Relaxed structures: Au2O3

Films of Au2O3 with (010) faces were cut to different thicknesses. Each has the bulk's composition, and bare surfaces. The in-plane lattice was held at the bulk's, and all atoms relaxed.

Au2O3 (Fdd2), relaxed in PBE (VASP):
{"group": "Fdd2", "cell": {"a": 10.594, "b": 12.973, "c": 4.047}, "sites": [["Au", "16b", 0.1161, 0.2044, 0.4956], ["O", "8a", 0, 0, 0.5529], ["O", "16b", 0.0176, 0.3321, 0.6315]]}

The (010) surface of Au2O3 (Fdd2), 6.5 Å film, relaxed in PBE (VASP):
10
Lattice="4.0471 0 0 -2.0235 5.297 0 0 0 18.3722" pbc="T T F"
O -1.544 5.235 6.565
Au 1.916 1.193 7.06
O -0.823 2.648 7.32
Au 2.051 4.063 8.069
O 2.678 0.103 8.731
O 1.666 2.752 9.641
Au 3.063 1.415 10.303
O -1.835 5.296 11.053
Au 0.905 3.842 11.312
O -0.532 2.586 11.807

The (010) surface of Au2O3 (Fdd2), 9.7 Å film, relaxed in PBE (VASP):
15
Lattice="4.0471 0 0 -2.0235 5.297 0 0 0 21.6154" pbc="T T F"
O -1.623 5.251 6.558
Au 1.829 1.228 7.052
O -0.884 2.648 7.398
Au 2.003 4.095 8.086
O 2.629 0.153 8.717
O 1.679 2.82 9.735
Au 3.142 1.422 10.234
O 0.346 0 10.808
Au 1.118 3.875 11.382
O -0.345 2.477 11.88
O 0.605 5.144 12.898
Au -0.021 1.202 13.529
O 1.139 2.649 14.218
Au -0.195 4.069 14.563
O 0.401 0.046 15.058

The (010) surface of Au2O3 (Fdd2), 13.0 Å film, relaxed in PBE (VASP):
20
Lattice="4.0471 0 0 -2.0235 5.297 0 0 0 24.8587" pbc="T T F"
O -1.669 5.239 6.556
Au 1.784 1.215 7.051
O -0.926 2.631 7.406
Au 1.963 4.082 8.085
O 2.588 0.136 8.719
O 1.646 2.813 9.738
Au 3.111 1.405 10.228
O -1.701 5.296 10.827
Au 1.109 3.863 11.397
O -0.36 2.454 11.872
O 0.652 5.102 12.986
Au 0.098 1.214 13.462
O 1.334 2.647 14.032
Au 0.076 4.054 14.631
O 0.634 0.165 15.121
O -0.447 2.784 16.14
Au 0.951 1.433 16.774
O 0.086 5.28 17.452
Au -1.252 3.863 17.808
O 1.366 2.591 18.303
